Computed properties of Sn2Ge3CSi4 (Cm)

Sn2Ge3CSi4 was modelled from SnGe2Si2 (Cm; itself made from Si by substitution) by replacing 25% of the Ge by C in an ordered pattern.

Method
We optimised the atoms and lattice with plane-wave r2SCAN in VASP, keeping the symmetry. For comparison we relaxed it with the machine-learned potential MACE-MPA-0.

Computing times, on virtual CPUs of a shared server
Method | k-points | One run
r2SCAN (VASP) | 8×6×8 | 1.9 min on 16 CPUs
MS2 (VASP) | 8×6×8 | 4 min on 6 CPUs
MACE-MPA-0 | n/a | under 1 s on 1 CPU
One run is the wall time to compute the 10-atom cell from scratch, at fixed geometry with those k-points, plus any analysis of its bands, orbitals and charges, which differs between methods.

The density of states is a broadened average over interpolated bands, and can be 20% or more from the value at the Fermi level itself. The formation energy's elemental references include diamond-cubic C.

Structure
The crystal is monoclinic (Cm). Its primitive cell in extended XYZ format, in Å:
10
Lattice="0 3.8547 0 -1.5098 0 5.3635 10.2346 -1.9274 0.0127" pbc="T T T"
Si 5.355 0 2.955
Si 2.872 1.927 5.056
Si 3.117 0 3.72
Si 1.66 0 1.874
C 7.724 1.927 0.762
Ge 6.458 0 5.134
Ge 5.889 1.927 1.602
Ge 2.171 1.927 0.579
Sn 8.927 0 4.248
Sn 9.309 1.927 2.303

Properties
Property | r2SCAN | MACE-MPA-0
Formation energy (eV/atom) | 0.294 | 0.263
Volume per atom (Å³) | 21.17 | 21.28
Bulk modulus (GPa) | n/a | 68
Density of states within 0.4 eV of E_F (states/eV per atom) | 0.09 | n/a

It has no band gap in r2SCAN.

Stability
At 0 K, MACE-MPA-0 finds a vibration that is very soft or unstable. In r2SCAN it is unstable against its elements.